Ti4NbMo3C4 (R3m)

The starting structure is that of Ti2C (Fd-3m), with 3/8 of the Ti replaced by Mo and 1/8 of the Ti replaced by Nb in one ordered arrangement.

How was it computed?
We optimised the atoms and lattice with plane-wave r2SCAN in our DFT code, keeping the symmetry. For comparison we relaxed it with the hybrid HSE06 (our DFT code), PBEsol (our DFT code) and the machine-learned potential PET-MAD-S 1.6.

Computing times, on virtual CPUs of a shared AMD EPYC server
Method | k-points | One run
r2SCAN (our DFT code) | 6×6×6 | 1.7 min on 1 CPU
r2SCAN (VASP) | 6×6×6 | not given
PBEsol (our DFT code) | 6×6×6 | 41 s on 1 CPU
r2SCAN+SOC (our DFT code) | 6×6×6 | 3 min on 1 CPU
HSE06 (our DFT code) | 6×6×6 | 1.7 min on 6 CPUs
PET-MAD-S 1.6 | n/a | under 1 s on 1 CPU
One run is the wall time to compute the 12-atom cell from scratch, at fixed geometry with those k-points, plus any analysis of its bands, orbitals and charges, which differs between methods.

The formation energy's elemental references include diamond-cubic C. HSE06 tends to make a metal's bands too wide and its moments too large, so a GGA is often nearer to measurement. The density of states is a broadened average over interpolated bands, and can be 20% or more from the value at the Fermi level itself.

What does the calculation predict?
Method | Formation energy (eV/atom) | Volume per atom (Å³) | Density of states within 0.4 eV of E_F (states/eV per atom) | Highest phonon at Γ (cm⁻¹)
r2SCAN | −0.499 | 12.90 | 0.75 | n/a
HSE06 | −0.488 | 12.68 | 0.55 | n/a
PBEsol | −0.472 | 12.62 | 0.80 | 703
PET-MAD-S 1.6 | −0.573 | 12.82 | n/a | 737

It has no band gap in r2SCAN, and the states at the Fermi level are mainly Ti d and Mo d. It has none in HSE06 either.

What is known of its stability?
At 0 K, PBEsol finds it unstable against strain.

Where are the atoms?
data_Ti4NbMo3C4
_symmetry_space_group_name_H-M 'R3m'
_symmetry_Int_Tables_number 160
_cell_length_a 5.99
_cell_length_b 5.99
_cell_length_c 14.945
_cell_angle_alpha 90
_cell_angle_beta 90
_cell_angle_gamma 120
loop_
_atom_site_label
_atom_site_fract_x
_atom_site_fract_y
_atom_site_fract_z
C1 0.3297 0.1649 0.0431
C2 0 0 0.8754
Ti1 0 0 0.1219
Ti2 0.504 0.008 0.1241
Nb1 0 0 0.6234
Mo1 0.3361 0.168 0.2926